Relaxed structures: Fe2Ni

The Fe and Ni atoms of Fe2Ni were arranged in different patterns on the sites that they share. All patterns used one cell of 6 atoms, and the atoms and the lattice relaxed.

Fe2Ni (Fmmm), spin-polarized, relaxed in PBE (VASP):
{"group": "Fmmm", "cell": {"a": 3.512, "b": 3.519, "c": 11.097}, "sites": [["Fe", "8i", 0, 0, 0.3371], ["Ni", "4a", 0, 0, 0]]}

Fe2Ni (Cmmm), spin-polarized, relaxed in PBE (VASP):
{"group": "Cmmm", "cell": {"a": 3.491, "b": 10.946, "c": 3.606}, "sites": [["Fe", "2b", 0, 0.5, 0], ["Fe", "2d", 0, 0, 0.5], ["Fe", "4j", 0, 0.3303, 0.5], ["Ni", "4i", 0, 0.1686, 0]]}
